Relaxed structures: SrCaSCl2

In SrCaSCl2, every Ca atom was replaced by Mg, Cd or Pb. Each began in the structure of SrCaSCl2, and the atoms and the lattice relaxed within its symmetry.

SrCaSCl2 (P2/m), relaxed in r2SCAN+rVV10 (our DFT code):
{"group": "P2/m", "cell": {"a": 7.259, "b": 4.171, "c": 9.431, "beta": 105.71}, "sites": [["Ca", "2m", 0.3943, 0, 0.1753], ["Cl", "2m", 0.2356, 0, 0.6511], ["Cl", "2n", 0.304, 0.5, 0.3327], ["S", "1a", 0, 0, 0], ["S", "1e", 0.5, 0.5, 0], ["Sr", "2n", 0.0985, 0.5, 0.8043]]}

SrCaSCl2 (P2/m), relaxed in rev-vdW-DF2 (CP2K):
{"group": "P2/m", "cell": {"a": 7.303, "b": 4.198, "c": 9.337, "beta": 105.95}, "sites": [["Ca", "2m", 0.3953, 0, 0.1784], ["Cl", "2m", 0.234, 0, 0.646], ["Cl", "2n", 0.3056, 0.5, 0.3368], ["S", "1a", 0, 0, 0], ["S", "1e", 0.5, 0.5, 0], ["Sr", "2n", 0.0975, 0.5, 0.8013]]}

SrMgSCl2 (P2/m), relaxed in rVV10 (our DFT code):
{"group": "P2/m", "cell": {"a": 7.08, "b": 3.97, "c": 9.287, "beta": 108.48}, "sites": [["Cl", "2m", 0.2452, 0, 0.641], ["Cl", "2n", 0.3384, 0.5, 0.3199], ["Mg", "2m", 0.3995, 0, 0.1651], ["S", "1a", 0, 0, 0], ["S", "1e", 0.5, 0.5, 0], ["Sr", "2n", 0.0836, 0.5, 0.7915]]}

SrMgSCl2 (P2/m), relaxed in rev-vdW-DF2 (CP2K):
{"group": "P2/m", "cell": {"a": 7.119, "b": 3.98, "c": 9.478, "beta": 110.11}, "sites": [["Cl", "2m", 0.2274, 0, 0.6461], ["Cl", "2n", 0.3545, 0.5, 0.3183], ["Mg", "2m", 0.4164, 0, 0.1635], ["S", "1a", 0, 0, 0], ["S", "1e", 0.5, 0.5, 0], ["Sr", "2n", 0.069, 0.5, 0.7933]]}

SrCdSCl2 (P2/m), relaxed in rVV10 (our DFT code):
{"group": "P2/m", "cell": {"a": 7.13, "b": 4.108, "c": 9.358, "beta": 106.01}, "sites": [["Cd", "2m", 0.389, 0, 0.1634], ["Cl", "2m", 0.2399, 0, 0.6414], ["Cl", "2n", 0.3203, 0.5, 0.3326], ["S", "1a", 0, 0, 0], ["S", "1e", 0.5, 0.5, 0], ["Sr", "2n", 0.0928, 0.5, 0.7944]]}

SrCdSCl2 (P2/m), relaxed in rev-vdW-DF2 (CP2K):
{"group": "P2/m", "cell": {"a": 7.125, "b": 4.103, "c": 9.345, "beta": 106.2}, "sites": [["Cd", "2m", 0.3897, 0, 0.163], ["Cl", "2m", 0.2404, 0, 0.6425], ["Cl", "2n", 0.3225, 0.5, 0.3304], ["S", "1a", 0, 0, 0], ["S", "1e", 0.5, 0.5, 0], ["Sr", "2n", 0.0921, 0.5, 0.7947]]}

SrPbSCl2 (P2/m), relaxed in rVV10 (our DFT code):
{"group": "P2/m", "cell": {"a": 7.501, "b": 4.336, "c": 9.416, "beta": 105.38}, "sites": [["Cl", "2m", 0.2132, 0, 0.6477], ["Cl", "2n", 0.2813, 0.5, 0.356], ["Pb", "2m", 0.3912, 0, 0.1851], ["S", "1a", 0, 0, 0], ["S", "1e", 0.5, 0.5, 0], ["Sr", "2n", 0.1022, 0.5, 0.8048]]}

SrPbSCl2 (P2/m), relaxed in rev-vdW-DF2 (CP2K):
{"group": "P2/m", "cell": {"a": 7.552, "b": 4.358, "c": 9.377, "beta": 105.65}, "sites": [["Cl", "2m", 0.2111, 0, 0.6484], ["Cl", "2n", 0.2799, 0.5, 0.3568], ["Pb", "2m", 0.3926, 0, 0.1872], ["S", "1a", 0, 0, 0], ["S", "1e", 0.5, 0.5, 0], ["Sr", "2n", 0.102, 0.5, 0.8054]]}

SrPbSCl2 (P2/m), held on the lattice of SrCaSCl2, relaxed in r2SCAN+rVV10 (our DFT code):
{"group": "P2/m", "cell": {"a": 7.259, "b": 4.171, "c": 9.43, "beta": 105.7}, "sites": [["Cl", "2m", 0.2106, 0, 0.6428], ["Cl", "2n", 0.2891, 0.5, 0.3585], ["Pb", "2m", 0.3938, 0, 0.1843], ["S", "1a", 0, 0, 0], ["S", "1e", 0.5, 0.5, 0], ["Sr", "2n", 0.0994, 0.5, 0.8041]]}

SrPbSCl2 (P2/m), held on the lattice of SrCaSCl2, relaxed in rVV10 (our DFT code):
{"group": "P2/m", "cell": {"a": 7.294, "b": 4.192, "c": 9.374, "beta": 105.83}, "sites": [["Cl", "2m", 0.2064, 0, 0.6384], ["Cl", "2n", 0.2877, 0.5, 0.3662], ["Pb", "2m", 0.3954, 0, 0.1896], ["S", "1a", 0, 0, 0], ["S", "1e", 0.5, 0.5, 0], ["Sr", "2n", 0.0994, 0.5, 0.8032]]}

SrPbSCl2 (P2/m), held on the lattice of SrCaSCl2, relaxed in rev-vdW-DF2 (CP2K):
{"group": "P2/m", "cell": {"a": 7.304, "b": 4.198, "c": 9.338, "beta": 105.97}, "sites": [["Cl", "2m", 0.2041, 0, 0.6382], ["Cl", "2n", 0.2863, 0.5, 0.3679], ["Pb", "2m", 0.3966, 0, 0.1918], ["S", "1a", 0, 0, 0], ["S", "1e", 0.5, 0.5, 0], ["Sr", "2n", 0.0997, 0.5, 0.8038]]}
